Relaxed structures: ScN

In ScN, every Sc atom was replaced by Y, Zr or Lu. Each began in the structure of ScN, and the atoms and the lattice relaxed within its symmetry.

YN (Fm-3m), held on the lattice of ScN, relaxed in PBEsol (VASP):
{"group": "Fm-3m", "cell": {"a": 4.473}, "sites": [["N", "4b", 0, 0, 0.5], ["Y", "4a", 0, 0, 0]]}
